TiSnS2Se2 (Pm)

The starting structure is that of SnS2 (P-3m1), with half of the S replaced by Se and half of the Sn replaced by Ti in one ordered arrangement.

Method
We optimised the atoms and lattice with plane-wave PBE+D3(BJ), keeping the symmetry. For comparison we relaxed it with r2SCAN+D3(BJ)-ATM.

Computing times, on virtual CPUs of a shared Intel Xeon (Granite Rapids) server
Method | k-points | One run
PBE+D3(BJ) | 6×10×6 | 2.3 min on 2 CPUs
r2SCAN+D3(BJ)-ATM | 6×10×6 | 1.8 min on 2 CPUs
One run is the wall time to compute the 6-atom cell from scratch, at fixed geometry with those k-points, plus any analysis of its bands, orbitals and charges, which differs between methods.

The density of states is a broadened average over interpolated bands, and can be 20% or more from the value at the Fermi level itself. The formation energy's elemental references include the S8 molecule.

Structure
data_TiSnS2Se2
_symmetry_space_group_name_H-M 'Pm'
_symmetry_Int_Tables_number 6
_cell_length_a 5.876
_cell_length_b 3.538
_cell_length_c 6.447
_cell_angle_alpha 90
_cell_angle_beta 90.37
_cell_angle_gamma 90
loop_
_atom_site_label
_atom_site_fract_x
_atom_site_fract_y
_atom_site_fract_z
S1 0.7547 0 0.66
S2 0.7508 0.5 0.1752
Ti1 0.9614 0.5 0.4977
Se1 0.2638 0.5 0.7994
Se2 0.2565 0 0.3582
Sn1 0.0127 0 0.0095

Properties
Formation energy (eV/atom): PBE+D3(BJ) gives −0.794, r2SCAN+D3(BJ)-ATM gives −0.908
Volume per atom (Å³): PBE+D3(BJ) gives 22.34, r2SCAN+D3(BJ)-ATM gives 23.22
Bulk modulus (GPa): PBE+D3(BJ) gives 33
Density of states at E_F (states/eV per atom): PBE+D3(BJ) gives 0.21, r2SCAN+D3(BJ)-ATM gives 0.20
Shear modulus (GPa): PBE+D3(BJ) gives 18
Highest phonon at Γ (cm⁻¹): PBE+D3(BJ) gives 334

It has no band gap in PBE+D3(BJ), and the states at the Fermi level are mainly Se p and Ti d.

Stability
At 0 K, PBE+D3(BJ) finds no imaginary vibration at the zone centre.